Relaxed structures: SnGeSi4N8

In SnGeSi4N8, every Sn atom was replaced by Zr or Pb. Each began in the structure of SnGeSi4N8, and the atoms and the lattice relaxed within its symmetry.

SnGeSi4N8 (I-4), relaxed in PBEsol (GPAW):
{"group": "I-4", "cell": {"a": 6.668, "c": 6.775}, "sites": [["Ge", "2a", 0, 0, 0], ["N", "8g", 0.0387, 0.7676, 0.1561], ["N", "8g", 0.0408, 0.7431, 0.5829], ["Si", "8g", 0.1091, 0.2486, 0.3732], ["Sn", "2d", 0, 0.5, 0.75]]}

SnGeSi4N8 (I-4), relaxed in r2SCAN (VASP):
{"group": "I-4", "cell": {"a": 6.651, "c": 6.749}, "sites": [["Ge", "2a", 0, 0, 0], ["N", "8g", 0.0396, 0.7683, 0.1571], ["N", "8g", 0.0422, 0.743, 0.5811], ["Si", "8g", 0.1093, 0.2483, 0.3733], ["Sn", "2d", 0, 0.5, 0.75]]}

SnGeSi4N8 (I-4), relaxed in BEEF-vdW (VASP):
{"group": "I-4", "cell": {"a": 6.694, "c": 6.812}, "sites": [["Ge", "2a", 0, 0, 0], ["N", "8g", 0.0401, 0.7678, 0.158], ["N", "8g", 0.0428, 0.7432, 0.5805], ["Si", "8g", 0.1087, 0.2484, 0.3734], ["Sn", "2d", 0, 0.5, 0.75]]}

SnGeSi4N8 (I-4), relaxed in rSCAN (VASP):
{"group": "I-4", "cell": {"a": 6.648, "c": 6.74}, "sites": [["Ge", "2a", 0, 0, 0], ["N", "8g", 0.0399, 0.7675, 0.1573], ["N", "8g", 0.0424, 0.7433, 0.5813], ["Si", "8g", 0.1089, 0.2483, 0.3735], ["Sn", "2d", 0, 0.5, 0.75]]}

SnGeSi4N8 (I-4), relaxed in vdW-DF-cx (SIESTA):
{"group": "I-4", "cell": {"a": 6.706, "c": 6.806}, "sites": [["Ge", "2a", 0, 0, 0], ["N", "8g", 0.0377, 0.7649, 0.1544], ["N", "8g", 0.0393, 0.7466, 0.5846], ["Si", "8g", 0.1078, 0.2484, 0.373], ["Sn", "2d", 0, 0.5, 0.75]]}

ZrGeSi4N8 (I-4), relaxed in HSE06 (VASP):
{"group": "I-4", "cell": {"a": 6.731, "c": 6.595}, "sites": [["Ge", "2a", 0, 0, 0], ["N", "8g", 0.0396, 0.7641, 0.1508], ["N", "8g", 0.043, 0.748, 0.5858], ["Si", "8g", 0.1068, 0.2473, 0.3738], ["Zr", "2d", 0, 0.5, 0.75]]}

ZrGeSi4N8 (I-4), relaxed in PBEsol (GPAW):
{"group": "I-4", "cell": {"a": 6.778, "c": 6.574}, "sites": [["Ge", "2a", 0, 0, 0], ["N", "8g", 0.0385, 0.7617, 0.1486], ["N", "8g", 0.0412, 0.749, 0.5895], ["Si", "8g", 0.1071, 0.2474, 0.3739], ["Zr", "2d", 0, 0.5, 0.75]]}

ZrGeSi4N8 (I-4), relaxed in BEEF-vdW (VASP):
{"group": "I-4", "cell": {"a": 6.78, "c": 6.679}, "sites": [["Ge", "2a", 0, 0, 0], ["N", "8g", 0.0402, 0.7637, 0.1529], ["N", "8g", 0.0435, 0.7471, 0.5849], ["Si", "8g", 0.1068, 0.2472, 0.3742], ["Zr", "2d", 0, 0.5, 0.75]]}

PbGeSi4N8 (I-4), relaxed in HSE06 (VASP):
{"group": "I-4", "cell": {"a": 6.666, "c": 6.824}, "sites": [["Ge", "2a", 0, 0, 0], ["N", "8g", 0.0403, 0.7686, 0.1566], ["N", "8g", 0.0457, 0.7476, 0.5757], ["Pb", "2d", 0, 0.5, 0.75], ["Si", "8g", 0.1066, 0.2489, 0.3722]]}

PbGeSi4N8 (I-4), relaxed in PBEsol (GPAW):
{"group": "I-4", "cell": {"a": 6.704, "c": 6.87}, "sites": [["Ge", "2a", 0, 0, 0], ["N", "8g", 0.0398, 0.7677, 0.1562], ["N", "8g", 0.0449, 0.7484, 0.5765], ["Pb", "2d", 0, 0.5, 0.75], ["Si", "8g", 0.1066, 0.2492, 0.372]]}

PbGeSi4N8 (I-4), relaxed in r2SCAN (VASP):
{"group": "I-4", "cell": {"a": 6.69, "c": 6.845}, "sites": [["Ge", "2a", 0, 0, 0], ["N", "8g", 0.0407, 0.7684, 0.1572], ["N", "8g", 0.0465, 0.7483, 0.5745], ["Pb", "2d", 0, 0.5, 0.75], ["Si", "8g", 0.1067, 0.2489, 0.3722]]}

PbGeSi4N8 (I-4), relaxed in BEEF-vdW (VASP):
{"group": "I-4", "cell": {"a": 6.738, "c": 6.91}, "sites": [["Ge", "2a", 0, 0, 0], ["N", "8g", 0.0413, 0.7676, 0.1581], ["N", "8g", 0.0473, 0.7489, 0.5737], ["Pb", "2d", 0, 0.5, 0.75], ["Si", "8g", 0.106, 0.2489, 0.3723]]}

PbGeSi4N8 (I-4), relaxed in rSCAN (VASP):
{"group": "I-4", "cell": {"a": 6.696, "c": 6.843}, "sites": [["Ge", "2a", 0, 0, 0], ["N", "8g", 0.041, 0.7675, 0.1572], ["N", "8g", 0.0474, 0.7498, 0.5736], ["Pb", "2d", 0, 0.5, 0.75], ["Si", "8g", 0.1061, 0.249, 0.3721]]}

PbGeSi4N8 (I-4), relaxed in vdW-DF-cx (SIESTA):
{"group": "I-4", "cell": {"a": 6.748, "c": 6.903}, "sites": [["Ge", "2a", 0, 0, 0], ["N", "8g", 0.0391, 0.7648, 0.1547], ["N", "8g", 0.0436, 0.7523, 0.5781], ["Pb", "2d", 0, 0.5, 0.75], ["Si", "8g", 0.105, 0.249, 0.3719]]}
